Computed properties of As2ZrO5 (Cmc21)

This crystal was derived from Bi2TiO5 (Cmc21) by replacing Ti by Zr, then replacing Bi by As.

Method
The geometry is from r2SCAN (our DFT code, 500 eV cutoff) under symmetry constraints. Single-point runs followed with the hybrid HSE06 (our DFT code). Values from PBEsol (our DFT code) follow a separate relaxation.

Computing times, on virtual CPUs of a shared AMD EPYC server
Method | k-points | One run
r2SCAN (our DFT code) | 6×6×6 | 2.4 min on 1 CPU
PBEsol (our DFT code) | 6×6×6 | 92 s on 1 CPU
r2SCAN+D3(BJ) (our DFT code) | 6×6×6 | 1.7 min on 1 CPU
HSE06 (our DFT code) | 3×3×3 | 47 s on 2 CPUs
LC-ωPBE (our DFT code) | 3×3×3 | 93 s on 2 CPUs
One run is the wall time to compute the 16-atom cell from scratch, at fixed geometry with those k-points, plus any analysis of its bands, orbitals and charges, which differs between methods.

An atom moved by 1.1 Å as the cell relaxed, so its bonds may not be those that it was built with. The cell's proportions changed by 31% as it relaxed. A machine-learned potential finds that this structure, once disturbed, distorts and gains at least 14 meV per atom.

Properties
Property | Method and value
Band gap (eV) | r2SCAN gives 2.97, HSE06 gives 3.87, PBEsol gives 2.49
Formation energy (eV/atom) | r2SCAN gives −2.098, PBEsol gives −1.986
Volume per atom (Å³) | r2SCAN gives 15.08, PBEsol gives 14.84
Mean static permittivity | r2SCAN gives 10.4, PBEsol gives 11.4

In r2SCAN the valence edge is mainly O p. LC-ωPBE typically makes a semiconductor's gap 4.5 eV too wide. The hybrid LC-ωPBE in our DFT code disagrees on the band gap, giving 9.06 eV. TASK in the program GPAW has no result, as it didn't converge within the allowed steps.

Stability
At 0 K, r2SCAN finds no imaginary vibration at the zone centre, though PBEsol finds almost no stiffness against one strain.

Structure
data_As2ZrO5
_symmetry_space_group_name_H-M 'Cmc21'
_symmetry_Int_Tables_number 36
_cell_length_a 18.885
_cell_length_b 4.843
_cell_length_c 5.277
_cell_angle_alpha 90
_cell_angle_beta 90
_cell_angle_gamma 90
loop_
_atom_site_label
_atom_site_fract_x
_atom_site_fract_y
_atom_site_fract_z
O1 0 0.4371 0.1936
O2 0.0727 0.0464 0.5982
O3 0.3065 0.4143 0.3403
Zr1 0 0.2121 0.8801
As1 0.3418 0.3109 0.038